Relaxed structures: Ir

Hydrostatic pressure was applied to Ir. The atoms and the lattice relaxed at each pressure.

Ir (Fm-3m), at 2.5 GPa, relaxed in PBE (VASP):
{"group": "Fm-3m", "cell": {"a": 3.863}, "sites": [["Ir", "4a", 0, 0, 0]]}

Ir (Fm-3m), at 2.5 GPa, relaxed in optB88-vdW (CP2K):
{"group": "Fm-3m", "cell": {"a": 3.866}, "sites": [["Ir", "4a", 0, 0, 0]]}

Ir (Fm-3m), at 5 GPa, relaxed in optB88-vdW (CP2K):
{"group": "Fm-3m", "cell": {"a": 3.857}, "sites": [["Ir", "4a", 0, 0, 0]]}

Ir (Fm-3m), at 7.5 GPa, relaxed in PBEsol (our DFT code):
{"group": "Fm-3m", "cell": {"a": 3.807}, "sites": [["Ir", "4a", 0, 0, 0]]}

Ir (Fm-3m), at 7.5 GPa, relaxed in PBE (VASP):
{"group": "Fm-3m", "cell": {"a": 3.846}, "sites": [["Ir", "4a", 0, 0, 0]]}

Ir (Fm-3m), at 7.5 GPa, relaxed in r2SCAN (our DFT code):
{"group": "Fm-3m", "cell": {"a": 3.82}, "sites": [["Ir", "4a", 0, 0, 0]]}

Ir (Fm-3m), at 7.5 GPa, relaxed in optB88-vdW (CP2K):
{"group": "Fm-3m", "cell": {"a": 3.848}, "sites": [["Ir", "4a", 0, 0, 0]]}
